Relaxed structures: Ti2N2O

In Ti2N2O, a fraction x of the O atoms was replaced by S. Every composition used one cell of 10 atoms with 2 of these sites, and the atoms and the lattice relaxed.

Ti4N4SO (Cm), relaxed in PBEsol (VASP):
{"group": "Cm", "cell": {"a": 5.883, "b": 10.575, "c": 5.339, "beta": 91.19}, "sites": [["N", "4b", 0.0936, 0.2331, 0.6158], ["N", "4b", 0.3619, 0.2994, 0.1188], ["O", "2a", 0.3042, 0.5, 0.7059], ["S", "2a", 0.3206, 0, 0.2142], ["Ti", "4b", 0.1512, 0.1906, 0.2784], ["Ti", "4b", 0.331, 0.332, 0.7696]]}
